Relaxed structures: VWMoSi6

Films of VWMoSi6 with (100) faces were cut to different thicknesses. Each has the bulk's composition, and bare surfaces. Indices refer to the conventional cell of the ordered crystal (Fmm2). The in-plane lattice was held at the bulk's, and all atoms relaxed.

The (100) surface of VWMoSi6 (Fmm2), 4.5 Å film, relaxed in PBE:
18
Lattice="7.8368 0 0 -3.9018 6.7964 0 0 0 15.2631" pbc="T T F"
Si 3.199 1.104 6.335
Si 4.57 3.472 6.335
Si -0.664 3.274 6.399
Si 0.765 5.742 6.399
Si 0.614 1.062 6.521
Mo 1.957 3.404 6.529
Si 3.32 5.735 6.521
V 5.801 1.179 6.827
W -1.856 5.612 6.808
V -0.068 4.577 8.436
W 4.013 2.214 8.455
Mo 7.826 0.006 8.734
Si 1.353 2.337 8.742
Si 2.582 4.46 8.742
Si 2.603 0.074 8.928
Si -1.202 2.344 8.865
Si 5.167 4.502 8.928
Si 1.303 6.672 8.865

The (100) surface of VWMoSi6 (Fmm2), 6.8 Å film, relaxed in PBE:
27
Lattice="7.8368 0 0 -3.9018 6.7964 0 0 0 17.5262" pbc="T T F"
Si 0.63 1.09 6.47
Si 3.295 1.162 6.465
Si -0.649 3.395 6.541
Si 4.568 3.361 6.465
Si 0.667 5.669 6.541
Si 3.303 5.707 6.47
V 5.877 1.135 6.584
Mo 1.952 3.407 6.606
W -1.923 5.651 6.615
Si 5.236 0.015 8.763
Mo 7.819 0.01 8.763
Si 6.529 2.248 8.763
Si 1.304 2.295 8.763
W 3.933 2.26 8.763
Si -2.585 4.542 8.763
V 0.01 4.531 8.763
Si 2.594 4.523 8.763
Si -1.291 6.777 8.763
V 5.877 1.135 10.942
Mo 1.952 3.407 10.92
W -1.923 5.651 10.912
Si -0.649 3.395 10.985
Si 0.667 5.669 10.985
Si 0.63 1.09 11.056
Si 3.295 1.162 11.062
Si 4.568 3.361 11.062
Si 3.303 5.707 11.056

The (100) surface of VWMoSi6 (Fmm2), 9.1 Å film, relaxed in PBE:
36
Lattice="7.8368 0 0 -3.9018 6.7964 0 0 0 19.7893" pbc="T T F"
Si 0.62 1.084 6.469
Si 3.305 1.163 6.46
Si -0.646 3.401 6.535
Si 4.572 3.351 6.46
Si 0.664 5.663 6.535
Si 3.304 5.719 6.469
V 5.877 1.135 6.589
Mo 1.96 3.402 6.577
W -1.929 5.654 6.598
Si 1.298 2.292 8.734
Si -2.582 4.536 8.747
Si 2.593 4.529 8.734
Si -1.285 6.777 8.747
Si 5.232 0.005 8.774
Mo 7.826 0.006 8.78
W 3.928 2.263 8.769
Si 6.536 2.257 8.774
V 0.011 4.531 8.762
Si 3.287 1.138 11.042
V 5.88 1.133 11.028
Si -0.637 3.403 11.015
Mo 1.957 3.404 11.009
Si 4.585 3.379 11.042
W -1.941 5.661 11.02
Si 0.667 5.655 11.015
Si 0.626 1.131 11.055
Si 3.266 5.69 11.055
Mo 7.829 0.004 13.212
W 3.941 2.256 13.191
V 0.007 4.533 13.2
Si 5.224 0.003 13.254
Si 1.336 2.32 13.321
Si 6.533 2.265 13.254
Si 2.588 4.482 13.321
Si -2.565 4.561 13.329
Si -1.298 6.75 13.329
